Computed properties of BaSrNi2S6 (Fm-3m)

This crystal was built from SrNiO3 (Pm-3m) by replacing 50% of the Sr by Ba in an ordered pattern, then replacing O by S.

How was it computed?
PBEsol: plane-wave DFT (our DFT code), gave the structure
HSE06: hybrid DFT (our DFT code), relaxed for itself
LDA+U: plane-wave DFT (VASP; U = 5.3 eV on Ni d), relaxed for itself

Computing times, on virtual CPUs of a shared AMD EPYC server
Method | k-points | One run
PBEsol (our DFT code) | 8×8×8 | 32 s on 1 CPU
LDA+U (VASP) | 8×8×8 | not given
r2SCAN (our DFT code) | 8×8×8 | 34 s on 1 CPU
TM (VASP) | 8×8×8 | not given
HISS (our DFT code) | 8×8×8 | 40 s on 12 CPUs
HSE06 (our DFT code) | 8×8×8 | 41 s on 12 CPUs
PBEsol+DMFT (w2dynamics) | 8×8×8 | not given
One run is the wall time to compute the 10-atom cell from scratch, at fixed geometry with those k-points, plus any analysis of its bands, orbitals and charges, which differs between methods. DMFT's k-points and times are for primitive cells, which can have fewer atoms, and one run covers its bands and all the iterations of its loop.

A machine-learned potential finds that this structure, once disturbed, distorts and gains at least 108 meV per atom. The properties listed below are for a state with no moment on Ni. The formation energy's elemental references include the S8 molecule. HSE06 tends to make a metal's bands too wide and its moments too large, so a GGA is often nearer to measurement. The density of states is a broadened average over interpolated bands, and can be 20% or more from the value at the Fermi level itself.

Where are the atoms?
data_BaSrNi2S6
_symmetry_space_group_name_H-M 'Fm-3m'
_symmetry_Int_Tables_number 225
_cell_length_a 9.109
_cell_length_b 9.109
_cell_length_c 9.109
_cell_angle_alpha 90
_cell_angle_beta 90
_cell_angle_gamma 90
loop_
_atom_site_label
_atom_site_fract_x
_atom_site_fract_y
_atom_site_fract_z
S1 0 0.25 0.25
Ni1 0.25 0.25 0.25
Ba1 0 0 0
Sr1 0 0 0.5

What does the calculation predict?
Property | Method and value
Formation energy (eV/atom) | PBEsol gives −0.854, HSE06 gives −0.759
Volume per atom (Å³) | PBEsol gives 18.90, HSE06 gives 19.48, LDA+U gives 17.94
Bulk modulus (GPa) | PBEsol gives 83
Density of states at E_F (states/eV per atom) | PBEsol gives 0.83, HSE06 gives 0.54, LDA+U gives 0.59

It has no band gap in PBEsol, and the states at the Fermi level are mainly S p and Ni d. It has none in HISS or HSE06 either. Dynamical mean-field theory (PBEsol+DMFT in w2dynamics; U = 8.9 eV and J = 0.93 eV on Ni d; a static U of 3 eV on S p) describes the paramagnet at 600 K. Such results depend on U and J, and some true Mott insulators stay metals. The paramagnet is a Fermi liquid. It has a mass enhancement of 1.0 and no large unscreened d moment.

What is known of its stability?
At 0 K, PBEsol finds it unstable, with imaginary vibration at the zone centre (down to 148i cm⁻¹).